Relaxed structures: CaY2ZrAs4

In CaY2ZrAs4, one As atom in 16 (next to 1 Ca, 3 Y and 2 Zr) was replaced by Si or Se. All runs used one cell of 32 atoms, in which the atoms and the lattice relaxed.

Si substituting for As (next to 1 Ca, 3 Y and 2 Zr) in CaY2ZrAs4 (P2/m), 1 in 16, relaxed in r2SCAN:
32
Lattice="4.6844 0 6.6859 -7.0026 8.1093 0.0042 -7.0026 -8.1093 0.0042" pbc="T T T"
Ca -7.002 -4.052 0.005
Ca -7.014 0 0.013
Ca -0.001 0 0.001
Ca -7.002 4.052 0.005
As -5.874 -6.081 1.746
As -5.874 6.081 1.746
As -2.288 -4.047 1.756
As -5.889 -2.028 1.757
As -9.293 0 1.766
As -2.291 0 1.756
As -5.889 2.028 1.757
As -2.288 4.047 1.756
Y -4.657 -4.054 3.347
Y -11.656 0 3.345
Y -4.661 0 3.349
Y -4.657 4.054 3.347
Zr -8.162 -2.041 3.35
Zr -1.143 -1.992 3.362
Zr -8.162 2.041 3.35
Zr -1.143 1.992 3.362
As -3.431 -6.08 4.939
As -7.033 -4.054 4.935
As -7.037 0 4.934
Si -0.047 0 4.901
As -7.033 4.054 4.935
As -3.431 6.08 4.939
As -3.447 -2.025 4.951
As -3.447 2.025 4.951
Y -5.823 -2.031 6.688
Y 1.182 -2.022 6.685
Y -5.823 2.031 6.688
Y 1.182 2.022 6.685

Si substituting for As (next to 1 Ca, 3 Y and 2 Zr) in CaY2ZrAs4 (P2/m), 1 in 16, relaxed in PBEsol:
32
Lattice="4.6234 0 6.606 -6.9108 7.9961 0.0037 -6.9108 -7.9961 0.0037" pbc="T T T"
Ca -6.909 -3.996 0.004
Y -3.455 -1.997 0.002
Ca -6.923 0 0.015
Ca -0.002 0 0.001
Y -3.455 1.997 0.002
Ca -6.909 3.996 0.004
As -5.799 -5.997 1.72
As -2.255 -3.987 1.732
As -5.811 -2 1.727
As -9.169 0 1.741
As -2.259 0 1.731
As -5.811 2 1.727
As -2.255 3.987 1.732
As -5.799 5.997 1.72
Y -4.597 -3.998 3.308
Zr -8.054 -2.009 3.311
Zr -1.135 -1.978 3.312
Y -11.502 0 3.305
Y -4.599 0 3.307
Zr -8.054 2.009 3.311
Zr -1.135 1.978 3.312
Y -4.597 3.998 3.308
As -3.388 -5.995 4.887
As -6.941 -3.999 4.881
As -3.397 -1.996 4.896
As -6.944 0 4.88
Si -0.046 0 4.85
As -3.397 1.996 4.896
As -6.941 3.999 4.881
As -3.388 5.995 4.887
Y -5.747 -2.002 6.607
Y -5.747 2.002 6.607

Se substituting for As (next to 1 Ca, 3 Y and 2 Zr) in CaY2ZrAs4 (P2/m), 1 in 16, relaxed in r2SCAN:
32
Lattice="4.692 0 6.6903 -6.9931 8.126 -0.0104 -6.9931 -8.126 -0.0104" pbc="T T T"
Y -3.48 -2.065 0.023
Ca -6.991 0 -0.01
Ca -0.003 0 0.005
Y -3.48 2.065 0.023
As -5.879 -6.097 1.749
As -2.284 -4.081 1.747
As -5.863 -2.028 1.727
As -9.271 0 1.739
As -5.863 2.028 1.727
As -2.284 4.081 1.747
As -5.879 6.097 1.749
As -2.273 0 1.756
Y -4.658 -4.069 3.34
Zr -1.194 -2.132 3.287
Zr -8.133 -2.002 3.34
Y -11.628 0 3.322
Y -4.636 0 3.329
Zr -8.133 2.002 3.34
Zr -1.194 2.132 3.287
Y -4.658 4.069 3.34
As -3.436 -6.101 4.937
As -7.016 -4.055 4.921
As -3.408 -2.034 4.927
As -7.008 0 4.922
As -3.408 2.034 4.927
As -7.016 4.055 4.921
As -3.436 6.101 4.937
Se -0.006 0 4.954
Ca -2.297 -4.065 6.676
Y -5.797 -2.016 6.674
Y -5.797 2.016 6.674
Ca -2.297 4.065 6.676

Se substituting for As (next to 1 Ca, 3 Y and 2 Zr) in CaY2ZrAs4 (P2/m), 1 in 16, relaxed in PBEsol:
32
Lattice="4.6253 0 6.608 -6.9022 8.0114 -0.0043 -6.9022 -8.0114 -0.0043" pbc="T T T"
Y -10.351 -1.988 -0.006
Y -3.438 -2.033 0.021
Ca -0.001 0 0.004
Y -10.351 1.988 -0.006
Y -3.438 2.033 0.021
As -5.803 -6.011 1.725
As -9.156 -3.986 1.721
As -5.789 -2 1.705
As -9.149 0 1.723
As -2.244 0 1.733
As -5.789 2 1.705
As -9.156 3.986 1.721
As -5.803 6.011 1.725
Y -4.597 -4.01 3.304
Zr -1.172 -2.081 3.261
Zr -8.033 -1.981 3.305
Y -11.483 0 3.293
Y -4.582 0 3.296
Zr -8.033 1.981 3.305
Zr -1.172 2.081 3.261
Y -4.597 4.01 3.304
As -3.394 -6.014 4.889
As -6.93 -3.998 4.874
As -3.371 -2.005 4.881
As -6.924 0 4.874
Se -0.019 0 4.887
As -3.371 2.005 4.881
As -6.93 3.998 4.874
As -3.394 6.014 4.889
Ca -2.275 -4.008 6.602
Ca -2.273 0 6.601
Ca -2.275 4.008 6.602
